Relaxed structures from a DFT study of interstitial W in ZrO2 (Pca21)

They can include metastable forms and reference structures, such as a clean host or a free molecule. Learned potentials proposed many of the starting structures, and made any amorphous part.

A periodic cell (O64WZr32, charge +3, net moment 1 μB), relaxed in HSE06:
97
Lattice="10.5722 0 0 5.2861 -10.1442 0 5.2861 0 -10.1948" pbc="T T T"
Zr 10.647 -8.956 -10.169
Zr 16.451 -8.945 -10.155
Zr 18.712 -6.19 -10.187
Zr 8.102 -1.34 -10.186
Zr 13.45 -1.237 -10.182
W 13.806 -8.7 -9.874
O 12.363 -10.051 -9.03
O 14.973 -10.047 -8.997
O 20.131 -10.06 -8.859
O 12.018 -5.208 -8.899
O 17.316 -5.189 -8.904
O 9.385 -4.875 -8.911
O 14.665 -4.888 -8.92
O 12.27 -0.085 -8.892
O 6.097 -2.749 -8.49
O 16.673 -7.878 -8.367
O 8.676 -7.286 -8.44
O 13.908 -7.341 -8.435
O 11.331 -2.829 -8.426
O 13.967 -2.257 -8.374
O 8.696 -2.223 -8.411
O 11.252 -7.906 -8.33
Zr 10.381 -6.246 -7.626
Zr 15.739 -6.236 -7.64
Zr 7.785 -3.87 -7.629
Zr 13.034 -3.873 -7.598
Zr 10.455 -1.238 -7.585
Zr 18.428 -8.901 -7.53
Zr 5.08 -1.298 -7.528
Zr 12.885 -8.869 -7.337
O 14.362 -10.011 -6.384
O 6.479 -5.257 -6.363
O 11.763 -5.253 -6.35
O 9.104 -4.906 -6.351
O 14.43 -4.904 -6.376
O 11.733 -0.152 -6.371
O 6.393 -0.141 -6.351
O 9.079 -10.024 -6.291
O 9.758 -7.325 -5.875
O 15.039 -7.329 -5.947
O 12.43 -2.869 -5.858
O 7.132 -2.839 -5.888
O 9.799 -2.243 -5.855
O 7.158 -7.94 -5.785
O 4.49 -2.266 -5.818
O 12.367 -7.889 -5.632
Zr 15.954 -8.956 -5.131
Zr 8.072 -6.259 -5.067
Zr 13.38 -6.213 -5.068
Zr 5.435 -3.918 -5.081
Zr 10.693 -3.905 -5.076
Zr 8.058 -1.211 -5.085
Zr 13.318 -1.24 -5.066
Zr 10.625 -8.952 -5.004
O 11.938 -0.206 -3.859
O 9.29 -9.996 -3.77
O 14.618 -9.97 -3.829
O 11.966 -5.281 -3.802
O 6.695 -5.235 -3.815
O 9.343 -4.93 -3.813
O 14.624 -4.901 -3.825
O 6.675 -0.19 -3.831
O 5.987 -7.937 -3.322
O 8.655 -7.303 -3.285
O 13.958 -7.279 -3.319
O 6.005 -2.851 -3.304
O 11.284 -2.869 -3.315
O 3.356 -2.223 -3.286
O 8.644 -2.203 -3.318
O 11.238 -7.994 -3.185
Zr 7.685 -8.997 -2.692
Zr 13.079 -8.978 -2.609
Zr 7.757 -3.853 -2.579
Zr 13.031 -3.906 -2.577
Zr 5.11 -6.263 -2.542
Zr 10.416 -6.276 -2.542
Zr 5.125 -1.206 -2.544
Zr 10.408 -1.179 -2.546
O 9.031 -9.932 -1.253
O 11.778 -5.275 -1.253
O 6.52 -5.222 -1.279
O 3.87 -4.87 -1.282
O 9.198 -4.827 -1.308
O 6.564 -0.233 -1.28
O 1.152 -0.105 -1.298
O 14.413 -9.946 -1.247
O 12.622 -7.861 -0.833
O 7.199 -7.843 -0.781
O 12.476 -2.896 -0.818
O 4.588 -2.195 -0.766
O 9.882 -2.196 -0.762
O 4.623 -7.236 -0.736
O 7.247 -2.901 -0.733
O 9.789 -7.305 -0.599
Zr 8.1 -5.95 -0.033
Zr 5.457 -3.859 -0.001
Zr 10.773 -3.866 -0.014

A periodic cell (O64WZr32, charge +6), relaxed in HSE06:
97
Lattice="10.5722 0 0 5.2861 -10.1442 0 5.2861 0 -10.1948" pbc="T T T"
Zr 18.733 -6.116 -10.094
Zr 10.433 -8.871 -10.007
W 14.217 -8.873 -10.014
Zr 17.258 -8.873 -10.013
Zr 13.209 -6.029 -9.985
Zr 15.928 -3.88 -9.978
Zr 10.638 -3.722 -10.016
Zr 7.927 -1.562 -10.019
Zr 13.442 -1.48 -9.911
O 15.338 -10.001 -9.135
O 12.738 -9.885 -9.072
O 19.097 -7.941 -9.001
O 15.151 -0.369 -8.967
O 14.876 -5.27 -8.869
O 9.559 -5.128 -8.775
O 6.456 -2.5 -8.782
O 13.914 -7.605 -8.658
O 17.493 -5.058 -8.733
O 14.399 -2.776 -8.656
O 9.093 -2.524 -8.668
O 11.74 -2.538 -8.748
O 12.137 -5.069 -8.62
O 12.514 -0.146 -8.617
O 11.28 -7.752 -8.475
O 16.708 -7.761 -8.398
Zr 15.846 -6.304 -7.357
Zr 7.918 -3.798 -7.442
Zr 5.21 -1.398 -7.399
Zr 10.656 -1.274 -7.447
Zr 10.58 -6.249 -7.339
Zr 13.134 -3.755 -7.34
Zr 12.92 -8.769 -7.192
Zr 18.325 -8.754 -7.185
O 11.426 -9.991 -6.466
O 16.711 -9.929 -6.339
O 14.31 -5.082 -6.256
O 12.093 -2.369 -6.252
O 8.849 -0.041 -6.311
O 9.319 -7.582 -6.217
O 14.6 -7.609 -6.188
O 6.395 -4.997 -6.194
O 9.029 -5.037 -6.179
O 6.806 -2.482 -6.228
O 9.505 -2.511 -6.163
O 3.608 -0.04 -6.199
O 11.692 -4.957 -6.132
O 14.704 -2.571 -6.094
O 11.943 -7.49 -5.978
O 17.267 -7.523 -5.88
Zr 7.983 -1.345 -4.957
Zr 10.412 -8.901 -4.921
Zr 15.705 -8.83 -4.891
Zr 7.981 -6.255 -4.857
Zr 13.267 -6.265 -4.937
Zr 5.329 -3.795 -4.906
Zr 10.495 -3.802 -4.904
Zr 13.269 -1.335 -4.878
O 6.701 -0.054 -3.965
O 11.941 -0.095 -3.862
O 9.513 -5.1 -3.655
O 14.714 -5.03 -3.729
O 11.7 -2.629 -3.69
O 14.195 -7.568 -3.634
O 12.103 -5.212 -3.567
O 6.814 -5.099 -3.592
O 6.407 -2.584 -3.635
O 9.037 -2.566 -3.637
O 3.75 -2.526 -3.572
O 4.031 -0.003 -3.64
O 9.32 -0.02 -3.616
O 11.45 -7.785 -3.503
O 8.865 -7.584 -3.542
O 6.165 -7.723 -3.374
Zr 7.633 -8.976 -2.638
Zr 13.044 -8.988 -2.645
Zr 13.143 -3.834 -2.466
Zr 5.275 -1.302 -2.454
Zr 10.58 -1.35 -2.477
Zr 10.671 -6.316 -2.362
Zr 5.216 -6.187 -2.415
Zr 7.926 -3.793 -2.361
O 5.982 -9.971 -1.367
O 11.411 -9.965 -1.449
O 12.514 -7.445 -1.208
O 9.09 -5.083 -1.154
O 3.829 -4.831 -1.165
O 12.137 -2.51 -1.201
O 3.337 0 -1.174
O 11.743 -5.051 -1.072
O 6.913 -2.527 -1.091
O 6.456 -5.093 -1.037
O 9.551 -2.479 -1.046
O 4.292 -2.342 -0.959
O 4.578 -7.241 -0.866
O 13.799 -9.806 -0.828
O 7.453 -7.852 -0.761
O 10.047 -7.747 -0.701

A periodic cell (O64WZr32, charge +6), relaxed in DD-RSH-CAM:
97
Lattice="10.5722 0 0 5.2861 -10.1442 0 5.2861 0 -10.1948" pbc="T T T"
Zr 18.645 -6.314 -10.185
Zr 10.769 -3.874 -10.166
Zr 13.395 -1.228 -10.142
O 19.413 -9.544 -8.98
O 14.435 -9.953 -8.911
O 17.353 -5.334 -8.868
O 12.027 -5.209 -8.9
O 9.364 -4.916 -8.911
O 14.674 -4.851 -8.922
O 11.73 -0.278 -8.916
O 5.781 -0.101 -8.801
O 16.461 -7.843 -8.582
O 13.937 -7.185 -8.479
O 6.126 -2.99 -8.532
O 8.644 -2.286 -8.543
O 11.343 -7.851 -8.434
O 11.301 -2.873 -8.4
O 14.07 -2.155 -8.373
O 8.801 -7.389 -8.196
W 9.986 -8.945 -7.662
Zr 15.665 -6.163 -7.666
Zr 7.805 -3.948 -7.664
Zr 17.727 -8.982 -7.603
Zr 10.485 -6.018 -7.632
Zr 13.045 -3.804 -7.623
Zr 10.228 -1.243 -7.63
Zr 5.358 -1.646 -7.383
Zr 13.325 -8.67 -7.296
O 8.859 -10.002 -6.553
O 11.32 -9.834 -6.507
O 11.767 -5.156 -6.321
O 6.468 -5.137 -6.333
O 9.105 -5.05 -6.345
O 14.422 -4.936 -6.335
O 8.848 -0.05 -6.298
O 11.434 -0.056 -6.311
O 9.956 -7.61 -6.195
O 14.918 -7.566 -6.183
O 6.941 -2.552 -6.165
O 17.578 -7.808 -5.886
O 12.411 -2.769 -5.917
O 9.678 -2.419 -5.94
O 12.442 -7.781 -5.706
O 4.435 -2.295 -5.748
Zr 8.041 -6.284 -5.074
Zr 13.427 -6.206 -5.015
Zr 5.453 -3.919 -5.015
Zr 10.748 -3.861 -5.023
Zr 13.314 -1.266 -4.985
Zr 15.922 -8.842 -4.855
Zr 8.126 -1.365 -4.909
Zr 10.772 -8.743 -4.683
O 9.468 -10.092 -3.856
O 6.828 -0.071 -3.858
O 6.81 -5.233 -3.8
O 12.104 -5.226 -3.772
O 9.417 -4.983 -3.796
O 14.752 -4.954 -3.762
O 12.113 -0.089 -3.785
O 14.759 -10.127 -3.731
O 9.034 -7.533 -3.674
O 14.274 -7.493 -3.538
O 6.258 -2.759 -3.474
O 11.457 -2.81 -3.397
O 6.254 -7.836 -3.298
O 8.853 -2.368 -3.318
O 3.48 -2.278 -3.306
O 11.577 -7.822 -3.127
Zr 7.927 -8.958 -2.581
Zr 5.237 -1.229 -2.581
Zr 13.208 -8.978 -2.463
Zr 5.197 -6.262 -2.478
Zr 10.471 -6.219 -2.487
Zr 7.841 -3.913 -2.486
Zr 13.136 -3.894 -2.495
Zr 10.528 -1.292 -2.466
O 9.249 -10.021 -1.326
O 9.18 -4.941 -1.266
O 6.59 -0.194 -1.305
O 14.551 -10.048 -1.218
O 11.823 -5.283 -1.228
O 6.522 -5.218 -1.247
O 3.864 -4.972 -1.238
O 1.372 -0.217 -1.247
O 7.192 -7.9 -0.853
O 9.753 -7.368 -0.913
O 4.498 -7.358 -0.848
O 7.192 -2.836 -0.768
O 12.451 -2.846 -0.844
O 4.56 -2.266 -0.848
O 9.807 -2.287 -0.783
O 12.509 -7.976 -0.717
Zr 5.552 -8.966 -0.265
Zr 10.69 -9.012 -0.092
Zr 2.943 -1.276 -0.096
Zr 8.114 -6.253 -0.001
Zr 10.754 -3.914 -0.037

A periodic cell (O64WZr32, charge +5, net moment 1 μB), relaxed in DD-RSH-CAM:
97
Lattice="10.5722 0 0 5.2861 -10.1442 0 5.2861 0 -10.1948" pbc="T T T"
Zr 16.014 -3.889 -10.163
Zr 10.727 -8.926 -10.113
Zr 18.754 -6.149 -10.135
Zr 13.27 -5.994 -10.147
Zr 10.756 -3.772 -10.138
Zr 13.561 -1.304 -10.103
Zr 16.823 -8.904 -9.968
W 14.095 -8.849 -10.016
Zr 7.97 -1.563 -10.027
O 12.699 -9.872 -9.088
O 15.245 -10.032 -9.023
O 15.251 -0.187 -8.951
O 14.752 -5.077 -8.909
O 9.48 -4.909 -8.85
O 18.014 -10.024 -8.842
O 12.088 -5.088 -8.817
O 17.401 -5.086 -8.832
O 6.369 -2.536 -8.739
O 13.968 -7.526 -8.65
O 11.535 -2.602 -8.6
O 8.789 -7.367 -8.533
O 14.232 -2.492 -8.53
O 11.392 -7.823 -8.363
O 8.881 -2.344 -8.449
O 16.794 -7.744 -8.289
Zr 10.386 -6.288 -7.572
Zr 15.746 -6.222 -7.545
Zr 7.827 -3.857 -7.535
Zr 13.056 -3.789 -7.509
Zr 5.201 -1.405 -7.445
Zr 10.515 -1.329 -7.431
Zr 12.997 -8.721 -7.188
Zr 18.494 -8.692 -7.246
O 14.311 -10.098 -6.358
O 16.951 -10.125 -6.383
O 6.394 -0.014 -6.393
O 9.069 -10.129 -6.268
O 6.385 -5.148 -6.288
O 11.674 -5.142 -6.285
O 9.019 -4.996 -6.282
O 14.331 -4.99 -6.331
O 14.714 -7.52 -6.16
O 6.846 -2.632 -6.113
O 12.139 -2.598 -6.098
O 9.483 -7.532 -6.043
O 9.568 -2.398 -5.958
O 14.806 -2.447 -5.951
O 17.488 -7.755 -5.725
O 12.134 -7.736 -5.724
Zr 15.847 -8.937 -5.09
Zr 7.975 -1.234 -5.071
Zr 10.565 -8.978 -4.979
Zr 13.295 -6.208 -4.997
Zr 5.336 -3.874 -5
Zr 10.606 -3.892 -5.008
Zr 13.259 -1.255 -5.026
Zr 8.008 -6.229 -4.934
O 11.885 -0.163 -3.879
O 14.56 -10.008 -3.814
O 14.601 -4.936 -3.793
O 6.633 -0.173 -3.847
O 9.255 -10.013 -3.714
O 11.952 -5.252 -3.744
O 6.686 -5.18 -3.736
O 9.362 -4.972 -3.748
O 11.349 -2.778 -3.456
O 13.994 -7.358 -3.428
O 6.03 -2.775 -3.381
O 3.399 -2.295 -3.396
O 8.668 -2.293 -3.445
O 11.264 -7.952 -3.275
O 5.972 -7.898 -3.309
O 8.673 -7.356 -3.321
Zr 7.601 -8.985 -2.685
Zr 13.057 -9.001 -2.59
Zr 13.018 -3.897 -2.563
Zr 5.089 -6.254 -2.482
Zr 10.435 -6.321 -2.473
Zr 7.77 -3.826 -2.501
Zr 5.109 -1.211 -2.492
Zr 10.373 -1.173 -2.533
O 3.819 -4.871 -1.252
O 6.454 -0.135 -1.264
O 1.04 -0.036 -1.317
O 8.83 -10.066 -1.214
O 14.339 -10.009 -1.226
O 11.713 -5.251 -1.189
O 6.46 -5.185 -1.187
O 9.101 -4.955 -1.24
O 12.354 -2.862 -0.95
O 12.682 -7.758 -0.92
O 9.799 -2.344 -0.925
O 7.363 -7.87 -0.755
O 4.657 -7.244 -0.755
O 7.166 -2.794 -0.84
O 4.439 -2.244 -0.809
O 9.946 -7.54 -0.689

A periodic cell (O64WZr32, charge +4, net moment 2 μB), relaxed in DD-RSH-CAM:
97
Lattice="10.5722 0 0 5.2861 -10.1442 0 5.2861 0 -10.1948" pbc="T T T"
Zr 18.755 -6.149 -10.165
Zr 13.328 -5.989 -10.184
Zr 10.764 -3.804 -10.164
Zr 10.748 -8.927 -10.12
Zr 7.994 -1.497 -10.071
Zr 13.55 -1.252 -10.115
Zr 16.744 -8.877 -9.992
W 14.073 -8.824 -9.957
O 15.202 -10.05 -8.993
O 12.636 -9.921 -9.034
O 17.93 -10.027 -8.851
O 12.065 -5.137 -8.858
O 17.368 -5.117 -8.87
O 14.715 -4.967 -8.906
O 9.447 -4.887 -8.874
O 15.186 -0.121 -8.936
O 6.292 -2.58 -8.701
O 13.979 -7.419 -8.586
O 8.768 -7.339 -8.536
O 11.445 -2.695 -8.517
O 14.121 -2.375 -8.435
O 8.803 -2.286 -8.41
O 11.37 -7.845 -8.343
O 16.775 -7.757 -8.281
Zr 10.388 -6.268 -7.605
Zr 15.72 -6.211 -7.583
Zr 7.806 -3.866 -7.577
Zr 13.045 -3.831 -7.558
Zr 5.183 -1.374 -7.468
Zr 10.476 -1.298 -7.467
Zr 18.498 -8.711 -7.292
Zr 12.997 -8.733 -7.226
O 14.323 -10.072 -6.36
O 6.401 -0.041 -6.379
O 11.688 -0.043 -6.362
O 9.074 -10.101 -6.287
O 6.412 -5.187 -6.312
O 11.698 -5.2 -6.315
O 9.048 -4.963 -6.306
O 14.363 -4.952 -6.337
O 14.79 -7.485 -6.116
O 6.95 -2.695 -6.05
O 9.535 -7.5 -6.045
O 12.277 -2.73 -5.985
O 4.366 -2.363 -5.864
O 9.671 -2.334 -5.896
O 12.204 -7.78 -5.69
O 17.558 -7.812 -5.712
Zr 15.886 -8.949 -5.089
Zr 8.004 -1.224 -5.071
Zr 10.589 -8.978 -4.995
Zr 8.042 -6.226 -4.965
Zr 13.333 -6.206 -5.013
Zr 5.387 -3.885 -5.007
Zr 10.653 -3.906 -5.025
Zr 13.291 -1.251 -5.04
O 11.916 -0.184 -3.853
O 14.588 -10.001 -3.815
O 11.978 -5.255 -3.773
O 6.71 -5.192 -3.759
O 9.374 -4.974 -3.767
O 14.626 -4.936 -3.8
O 6.654 -0.182 -3.833
O 9.279 -10.009 -3.742
O 13.999 -7.341 -3.402
O 11.321 -2.82 -3.396
O 3.384 -2.269 -3.351
O 8.656 -2.259 -3.397
O 11.264 -7.969 -3.258
O 5.983 -7.924 -3.294
O 8.677 -7.355 -3.325
O 6.019 -2.803 -3.324
Zr 7.654 -9.01 -2.668
Zr 13.073 -8.998 -2.599
Zr 13.031 -3.899 -2.574
Zr 5.114 -6.271 -2.496
Zr 10.431 -6.328 -2.482
Zr 7.767 -3.82 -2.512
Zr 5.097 -1.191 -2.479
Zr 10.393 -1.179 -2.531
O 8.874 -10.094 -1.257
O 3.852 -4.871 -1.268
O 9.144 -4.901 -1.261
O 1.075 -0.082 -1.28
O 14.374 -9.976 -1.234
O 11.75 -5.254 -1.226
O 6.495 -5.2 -1.224
O 6.503 -0.156 -1.241
O 12.676 -7.768 -0.917
O 12.402 -2.884 -0.919
O 9.829 -2.291 -0.87
O 7.206 -2.827 -0.778
O 4.487 -2.236 -0.774
O 7.355 -7.873 -0.744
O 9.894 -7.404 -0.673
O 4.664 -7.236 -0.747
Zr 10.756 -3.884 -0.008

A periodic cell (O64WZr32, charge +3, net moment 3 μB), relaxed in DD-RSH-CAM:
97
Lattice="10.5722 0 0 5.2861 -10.1442 0 5.2861 0 -10.1948" pbc="T T T"
Zr 10.716 -8.917 -10.154
Zr 18.727 -6.164 -10.183
Zr 13.322 -6.023 -10.175
Zr 10.761 -3.835 -10.162
Zr 8.082 -1.483 -10.068
Zr 13.526 -1.246 -10.123
Zr 16.652 -8.893 -9.99
W 13.997 -8.799 -10.001
O 12.569 -9.944 -9.081
O 15.138 -0.105 -8.954
O 9.877 -0.008 -9.037
O 17.877 -10.046 -8.859
O 12.045 -5.157 -8.86
O 17.345 -5.156 -8.881
O 9.426 -4.901 -8.881
O 14.702 -4.922 -8.902
O 6.238 -2.644 -8.636
O 8.738 -7.333 -8.527
O 13.947 -7.339 -8.534
O 11.42 -2.729 -8.491
O 11.332 -7.86 -8.36
O 8.778 -2.311 -8.381
O 14.069 -2.34 -8.413
O 16.731 -7.794 -8.262
Zr 10.379 -6.27 -7.605
Zr 15.688 -6.217 -7.591
Zr 7.774 -3.901 -7.58
Zr 13.037 -3.845 -7.563
Zr 5.154 -1.361 -7.5
Zr 10.465 -1.268 -7.513
Zr 12.984 -8.763 -7.311
Zr 18.483 -8.729 -7.32
O 14.33 -10.043 -6.383
O 6.412 -0.074 -6.401
O 11.704 -0.069 -6.37
O 9.082 -10.087 -6.306
O 6.407 -5.203 -6.317
O 11.686 -5.212 -6.319
O 9.048 -4.953 -6.306
O 14.352 -4.943 -6.336
O 9.568 -7.48 -6.031
O 14.869 -7.428 -6.039
O 7.012 -2.748 -5.989
O 12.33 -2.778 -5.933
O 4.408 -2.338 -5.855
O 9.719 -2.287 -5.868
O 12.246 -7.805 -5.733
O 17.604 -7.846 -5.71
Zr 15.898 -8.951 -5.101
Zr 8.018 -1.217 -5.084
Zr 13.301 -1.24 -5.052
Zr 10.606 -8.985 -5.025
Zr 8.043 -6.233 -4.97
Zr 13.328 -6.214 -5.02
Zr 5.393 -3.885 -5.007
Zr 10.66 -3.894 -5.029
O 11.918 -0.194 -3.862
O 9.284 -9.992 -3.769
O 14.583 -9.987 -3.824
O 6.708 -5.198 -3.763
O 11.977 -5.245 -3.778
O 9.367 -4.961 -3.772
O 14.626 -4.933 -3.8
O 6.652 -0.18 -3.847
O 13.962 -7.32 -3.369
O 11.297 -2.832 -3.357
O 3.369 -2.262 -3.354
O 8.637 -2.243 -3.381
O 11.258 -7.953 -3.294
O 5.962 -7.919 -3.326
O 8.662 -7.332 -3.311
O 6.003 -2.815 -3.308
Zr 7.641 -9.006 -2.654
Zr 13.049 -8.992 -2.595
Zr 13.028 -3.891 -2.571
Zr 5.107 -6.271 -2.51
Zr 10.416 -6.323 -2.493
Zr 7.757 -3.823 -2.51
Zr 5.081 -1.183 -2.49
Zr 10.376 -1.172 -2.54
O 3.836 -4.88 -1.272
O 9.136 -4.904 -1.259
O 6.471 -0.155 -1.259
O 1.026 -0.021 -1.335
O 3.552 -0.019 -1.305
O 14.34 -9.978 -1.245
O 6.478 -5.193 -1.23
O 11.745 -5.249 -1.236
O 12.633 -7.791 -0.897
O 12.431 -2.876 -0.88
O 7.258 -7.809 -0.802
O 4.618 -7.237 -0.763
O 7.217 -2.837 -0.762
O 4.52 -2.272 -0.785
O 9.842 -2.272 -0.848
O 9.888 -7.412 -0.702
Zr 10.749 -3.885 -0.012

A periodic cell (O64WZr32, charge +2), relaxed in DD-RSH-CAM:
97
Lattice="10.5722 0 0 5.2861 -10.1442 0 5.2861 0 -10.1948" pbc="T T T"
Zr 16.169 -8.987 -10.156
Zr 18.64 -6.243 -10.185
Zr 16.033 -3.858 -10.163
Zr 13.418 -1.211 -10.152
Zr 10.601 -8.862 -10.117
Zr 10.729 -3.854 -10.129
Zr 8.137 -1.372 -10.082
W 13.387 -8.826 -10.046
O 14.741 -10.021 -8.876
O 12.049 -5.169 -8.877
O 17.329 -5.193 -8.884
O 9.404 -4.947 -8.897
O 14.693 -4.933 -8.9
O 12.114 -0.125 -8.88
O 6.922 -0.028 -8.861
O 20.028 -10.019 -8.843
O 13.965 -7.421 -8.605
O 16.663 -7.864 -8.462
O 11.412 -7.828 -8.494
O 8.745 -7.378 -8.516
O 6.12 -2.751 -8.47
O 11.36 -2.804 -8.399
O 8.762 -2.32 -8.395
O 14.008 -2.257 -8.401
Zr 18.386 -8.931 -7.585
Zr 10.424 -6.268 -7.62
Zr 15.717 -6.279 -7.641
Zr 7.779 -3.905 -7.592
Zr 13.072 -3.849 -7.578
Zr 5.136 -1.215 -7.566
Zr 10.447 -1.222 -7.562
Zr 13.09 -8.932 -7.348
O 6.433 -5.237 -6.353
O 14.386 -10.078 -6.277
O 9.081 -10.015 -6.298
O 11.742 -5.214 -6.339
O 9.093 -4.94 -6.347
O 14.402 -4.948 -6.345
O 11.738 -0.15 -6.324
O 6.432 -0.11 -6.31
O 14.975 -7.439 -6.052
O 9.769 -7.354 -5.955
O 17.703 -7.881 -5.913
O 7.18 -2.842 -5.87
O 4.539 -2.257 -5.869
O 12.368 -7.841 -5.804
O 12.479 -2.84 -5.848
O 9.832 -2.268 -5.843
Zr 15.99 -8.955 -5.09
Zr 8.069 -6.262 -5.09
Zr 5.445 -3.89 -5.059
Zr 10.67 -8.928 -5.022
Zr 13.373 -6.234 -5.048
Zr 10.73 -3.887 -5.048
Zr 8.084 -1.248 -4.995
Zr 13.37 -1.217 -5.035
O 14.705 -9.995 -3.764
O 6.774 -5.195 -3.802
O 12.043 -5.231 -3.783
O 9.409 -4.93 -3.795
O 14.707 -4.942 -3.795
O 12.029 -0.158 -3.766
O 6.762 -0.134 -3.787
O 9.385 -10.002 -3.749
O 6.055 -7.861 -3.45
O 8.728 -7.324 -3.437
O 14 -7.33 -3.385
O 11.313 -7.907 -3.296
O 6.081 -2.787 -3.347
O 11.334 -2.817 -3.316
O 3.427 -2.261 -3.318
O 8.729 -2.214 -3.27
Zr 7.752 -8.886 -2.63
Zr 13.087 -8.944 -2.536
Zr 5.15 -6.283 -2.501
Zr 10.402 -6.281 -2.525
Zr 13.064 -3.885 -2.534
Zr 7.768 -3.847 -2.53
Zr 5.159 -1.2 -2.514
Zr 10.454 -1.175 -2.495
O 6.436 -5.114 -1.261
O 3.796 -4.912 -1.252
O 9.133 -4.878 -1.268
O 9.144 -10.002 -1.169
O 14.422 -9.976 -1.227
O 11.712 -5.25 -1.228
O 6.529 -0.193 -1.25
O 6.619 -10.082 -1.136
O 6.962 -7.595 -1.012
O 12.416 -7.868 -0.832
O 9.578 -7.458 -0.829
O 4.425 -7.301 -0.848
O 12.454 -2.856 -0.818
O 4.566 -2.261 -0.783
O 7.233 -2.833 -0.744
O 9.893 -2.185 -0.746
Zr 8.04 -6.059 -0.012

A periodic cell (O64WZr32, charge +1, net moment 1 μB), relaxed in DD-RSH-CAM:
97
Lattice="10.5722 0 0 5.2861 -10.1442 0 5.2861 0 -10.1948" pbc="T T T"
Zr 18.677 -6.227 -10.178
Zr 13.343 -6.081 -10.181
Zr 10.735 -3.86 -10.155
Zr 16.025 -3.869 -10.191
Zr 13.433 -1.209 -10.165
Zr 10.715 -8.926 -10.148
Zr 16.32 -8.937 -10.09
Zr 8.122 -1.358 -10.139
W 13.734 -8.74 -9.978
O 12.332 -10.106 -8.991
O 14.922 -10.098 -8.958
O 20.131 -10.047 -8.871
O 12.022 -5.19 -8.877
O 17.32 -5.188 -8.891
O 9.396 -4.91 -8.897
O 14.685 -4.881 -8.896
O 12.254 -0.092 -8.862
O 13.926 -7.301 -8.451
O 6.108 -2.743 -8.491
O 11.291 -7.873 -8.388
O 16.669 -7.856 -8.37
O 8.69 -7.305 -8.446
O 11.357 -2.804 -8.432
O 8.729 -2.293 -8.411
O 13.988 -2.255 -8.39
Zr 10.402 -6.254 -7.614
Zr 15.699 -6.241 -7.623
Zr 7.776 -3.89 -7.607
Zr 13.048 -3.861 -7.594
Zr 10.46 -1.225 -7.578
Zr 18.422 -8.898 -7.539
Zr 5.104 -1.268 -7.55
Zr 12.99 -8.896 -7.405
O 6.408 -0.117 -6.356
O 9.08 -10.028 -6.31
O 14.369 -10.026 -6.34
O 6.441 -5.231 -6.342
O 11.735 -5.216 -6.335
O 9.082 -4.924 -6.338
O 14.39 -4.92 -6.346
O 11.732 -0.138 -6.349
O 9.763 -7.342 -5.91
O 15.041 -7.349 -5.948
O 7.142 -2.821 -5.893
O 12.439 -2.831 -5.875
O 4.507 -2.271 -5.855
O 9.808 -2.255 -5.855
O 7.159 -7.909 -5.831
O 12.378 -7.854 -5.735
Zr 15.975 -8.95 -5.107
Zr 8.076 -6.265 -5.056
Zr 10.709 -3.888 -5.051
Zr 8.07 -1.221 -5.054
Zr 13.339 -1.22 -5.052
Zr 10.664 -8.937 -5.024
Zr 13.376 -6.237 -5.044
Zr 5.436 -3.897 -5.048
O 9.359 -10.01 -3.792
O 14.654 -9.985 -3.8
O 6.754 -5.21 -3.791
O 12.027 -5.237 -3.791
O 9.395 -4.946 -3.798
O 14.687 -4.935 -3.796
O 6.724 -0.16 -3.819
O 11.988 -0.177 -3.828
O 6 -7.903 -3.39
O 8.69 -7.334 -3.358
O 11.284 -7.941 -3.266
O 13.97 -7.307 -3.328
O 6.034 -2.819 -3.327
O 11.307 -2.838 -3.324
O 3.387 -2.259 -3.333
O 8.667 -2.228 -3.325
Zr 7.703 -8.956 -2.623
Zr 13.072 -8.965 -2.558
Zr 5.138 -6.283 -2.503
Zr 10.401 -6.292 -2.506
Zr 13.051 -3.894 -2.546
Zr 7.765 -3.849 -2.523
Zr 5.125 -1.193 -2.525
Zr 10.418 -1.173 -2.524
O 8.985 -10.079 -1.294
O 6.455 -5.155 -1.255
O 3.814 -4.911 -1.261
O 9.139 -4.876 -1.273
O 6.506 -0.193 -1.26
O 1.108 -0.071 -1.288
O 14.383 -9.967 -1.238
O 11.734 -5.247 -1.241
O 7.11 -7.709 -0.97
O 12.55 -7.849 -0.838
O 4.557 -7.272 -0.757
O 12.452 -2.87 -0.824
O 4.563 -2.267 -0.799
O 9.855 -2.218 -0.777
O 9.771 -7.369 -0.74
O 7.224 -2.843 -0.749
